Relaxed structures: TiW2CrN4

The Ti and W atoms of TiW2CrN4 were arranged in different patterns on the sites that they share. All patterns used one cell of 16 atoms with 6 of these sites, and the atoms and the lattice relaxed.

TiW2CrN4 (P3m1), P3m1 order with 9% unlike pairs, relaxed in r2SCAN (VASP):
{"group": "P3m1", "cell": {"a": 2.838, "c": 11.036}, "sites": [["Cr", "1a", 0, 0, 0.6201], ["N", "1c", "2/3", "1/3", 0.2508], ["N", "1c", "2/3", "1/3", 0.5098], ["N", "1c", "2/3", "1/3", 0.7434], ["N", "1c", "2/3", "1/3", 0.9972], ["Ti", "1a", 0, 0, 0.3845], ["W", "1a", 0, 0, 0.1279], ["W", "1a", 0, 0, 0.8663]]}

TiW2CrN4 (P3m1), P3m1 order with 9% unlike pairs, relaxed in PBEsol (VASP):
{"group": "P3m1", "cell": {"a": 2.818, "c": 10.971}, "sites": [["Cr", "1a", 0, 0, 0.6206], ["N", "1c", "2/3", "1/3", 0.2525], ["N", "1c", "2/3", "1/3", 0.5098], ["N", "1c", "2/3", "1/3", 0.7413], ["N", "1c", "2/3", "1/3", 0.9975], ["Ti", "1a", 0, 0, 0.3841], ["W", "1a", 0, 0, 0.1282], ["W", "1a", 0, 0, 0.8661]]}

TiW2CrN4 (P-6m2), spin-polarized, relaxed in r2SCAN (VASP):
{"group": "P-6m2", "cell": {"a": 2.851, "c": 11.099}, "sites": [["Cr", "1b", 0, 0, 0.5], ["N", "2i", "2/3", "1/3", 0.1307], ["N", "2i", "2/3", "1/3", 0.3746], ["Ti", "1a", 0, 0, 0], ["W", "2g", 0, 0, 0.2533]]}

TiW2CrN4 (P-6m2), spin-polarized, relaxed in PBEsol (VASP):
{"group": "P-6m2", "cell": {"a": 2.825, "c": 10.94}, "sites": [["Cr", "1b", 0, 0, 0.5], ["N", "2i", "2/3", "1/3", 0.1304], ["N", "2i", "2/3", "1/3", 0.3806], ["Ti", "1a", 0, 0, 0], ["W", "2g", 0, 0, 0.2553]]}

TiW2CrN4 (P3m1), P3m1 order with 14% unlike pairs, relaxed in PBEsol (VASP):
{"group": "P3m1", "cell": {"a": 2.819, "c": 21.922}, "sites": [["Cr", "1a", 0, 0, 0.1908], ["Cr", "1a", 0, 0, 0.6907], ["N", "1c", "2/3", "1/3", 0.0061], ["N", "1c", "2/3", "1/3", 0.1304], ["N", "1c", "2/3", "1/3", 0.2458], ["N", "1c", "2/3", "1/3", 0.3744], ["N", "1c", "2/3", "1/3", 0.5018], ["N", "1c", "2/3", "1/3", 0.6313], ["N", "1c", "2/3", "1/3", 0.7509], ["N", "1c", "2/3", "1/3", 0.8758], ["Ti", "1a", 0, 0, 0.3092], ["Ti", "1a", 0, 0, 0.9405], ["W", "1a", 0, 0, 0.0681], ["W", "1a", 0, 0, 0.4369], ["W", "1a", 0, 0, 0.5684], ["W", "1a", 0, 0, 0.8132]]}

TiW2CrN4 (P3m1), P3m1 order with 4% unlike pairs, spin-polarized, relaxed in r2SCAN (VASP):
{"group": "P3m1", "cell": {"a": 2.87, "c": 22.27}, "sites": [["Cr", "1a", 0, 0, 0.1998], ["Cr", "1a", 0, 0, 0.6832], ["N", "1c", "2/3", "1/3", 0.0041], ["N", "1c", "2/3", "1/3", 0.1267], ["N", "1c", "2/3", "1/3", 0.251], ["N", "1c", "2/3", "1/3", 0.3769], ["N", "1c", "2/3", "1/3", 0.5027], ["N", "1c", "2/3", "1/3", 0.6248], ["N", "1c", "2/3", "1/3", 0.7533], ["N", "1c", "2/3", "1/3", 0.8764], ["Ti", "1a", 0, 0, 0.316], ["Ti", "1a", 0, 0, 0.4361], ["W", "1a", 0, 0, 0.0689], ["W", "1a", 0, 0, 0.5631], ["W", "1a", 0, 0, 0.8115], ["W", "1a", 0, 0, 0.9401]]}

TiW2CrN4 (P3m1), P3m1 order with 4% unlike pairs, spin-polarized, relaxed in PBEsol (VASP):
{"group": "P3m1", "cell": {"a": 2.819, "c": 21.94}, "sites": [["Cr", "1a", 0, 0, 0.1951], ["Cr", "1a", 0, 0, 0.6868], ["N", "1c", "2/3", "1/3", 0.0088], ["N", "1c", "2/3", "1/3", 0.1355], ["N", "1c", "2/3", "1/3", 0.2499], ["N", "1c", "2/3", "1/3", 0.3757], ["N", "1c", "2/3", "1/3", 0.5026], ["N", "1c", "2/3", "1/3", 0.6265], ["N", "1c", "2/3", "1/3", 0.7444], ["N", "1c", "2/3", "1/3", 0.8732], ["Ti", "1a", 0, 0, 0.3144], ["Ti", "1a", 0, 0, 0.4359], ["W", "1a", 0, 0, 0.0727], ["W", "1a", 0, 0, 0.5642], ["W", "1a", 0, 0, 0.8082], ["W", "1a", 0, 0, 0.9405]]}
